Relaxed structures: TaW2Ti4Mo2

In TaW2Ti4Mo2, every Mo atom was replaced by V, Cr, Cu or Nb. Each began in the structure of TaW2Ti4Mo2, and the atoms and the lattice relaxed within its symmetry.

TaW2Ti4Mo2 (C2/m), relaxed in r2SCAN:
{"group": "C2/m", "cell": {"a": 13.041, "b": 4.53, "c": 5.345, "beta": 111.81}, "sites": [["Mo", "4i", 0.2199, 0, 0.0964], ["Ta", "2a", 0, 0, 0], ["Ti", "4i", 0.0618, 0.5, 0.7755], ["Ti", "4i", 0.171, 0.5, 0.3515], ["W", "4i", 0.1065, 0, 0.5573]]}

TaW2Ti4Mo2 (C2/m), relaxed in PBEsol:
{"group": "C2/m", "cell": {"a": 12.962, "b": 4.483, "c": 5.294, "beta": 111.71}, "sites": [["Mo", "4i", 0.2204, 0, 0.0985], ["Ta", "2a", 0, 0, 0], ["Ti", "4i", 0.0611, 0.5, 0.7766], ["Ti", "4i", 0.1709, 0.5, 0.3513], ["W", "4i", 0.1076, 0, 0.5586]]}

TaW2Ti4V2 (C2/m), relaxed in PBEsol:
{"group": "C2/m", "cell": {"a": 12.992, "b": 4.427, "c": 5.242, "beta": 111.67}, "sites": [["Ta", "2a", 0, 0, 0], ["Ti", "4i", 0.065, 0.5, 0.7795], ["Ti", "4i", 0.1709, 0.5, 0.3414], ["V", "4i", 0.216, 0, 0.0748], ["W", "4i", 0.1088, 0, 0.5565]]}

TaW2Ti4Cr2 (C2/m), relaxed in PBEsol:
{"group": "C2/m", "cell": {"a": 12.748, "b": 4.415, "c": 5.209, "beta": 112.52}, "sites": [["Cr", "4i", 0.2193, 0, 0.0886], ["Ta", "2a", 0, 0, 0], ["Ti", "4i", 0.0681, 0.5, 0.7817], ["Ti", "4i", 0.1711, 0.5, 0.3485], ["W", "4i", 0.1109, 0, 0.5666]]}

TaW2Ti4Cu2 (C2/m), relaxed in PBEsol:
{"group": "C2/m", "cell": {"a": 12.964, "b": 4.268, "c": 5.308, "beta": 111.57}, "sites": [["Cu", "4i", 0.2221, 0, 0.1037], ["Ta", "2a", 0, 0, 0], ["Ti", "4i", 0.0615, 0.5, 0.7718], ["Ti", "4i", 0.1686, 0.5, 0.3425], ["W", "4i", 0.107, 0, 0.5502]]}

TaW2Ti4Nb2 (C2/m), relaxed in PBEsol:
{"group": "C2/m", "cell": {"a": 13.232, "b": 4.527, "c": 5.331, "beta": 111.6}, "sites": [["Nb", "4i", 0.2175, 0, 0.0939], ["Ta", "2a", 0, 0, 0], ["Ti", "4i", 0.0577, 0.5, 0.7743], ["Ti", "4i", 0.1703, 0.5, 0.3524], ["W", "4i", 0.1055, 0, 0.5515]]}

TaW2Ti4Cu2 (C2/m), held on the lattice of TaW2Ti4Mo2, relaxed in r2SCAN:
{"group": "C2/m", "cell": {"a": 13.043, "b": 4.53, "c": 5.345, "beta": 111.82}, "sites": [["Cu", "4i", 0.2212, 0, 0.1081], ["Ta", "2a", 0, 0, 0], ["Ti", "4i", 0.0602, 0.5, 0.7693], ["Ti", "4i", 0.1693, 0.5, 0.3429], ["W", "4i", 0.1034, 0, 0.5461]]}

TaW2Ti4Cu2 (C2/m), held on the lattice of TaW2Ti4Mo2, relaxed in PBEsol:
{"group": "C2/m", "cell": {"a": 12.964, "b": 4.483, "c": 5.293, "beta": 111.71}, "sites": [["Cu", "4i", 0.2216, 0, 0.1069], ["Ta", "2a", 0, 0, 0], ["Ti", "4i", 0.0599, 0.5, 0.7691], ["Ti", "4i", 0.169, 0.5, 0.3421], ["W", "4i", 0.1048, 0, 0.5469]]}
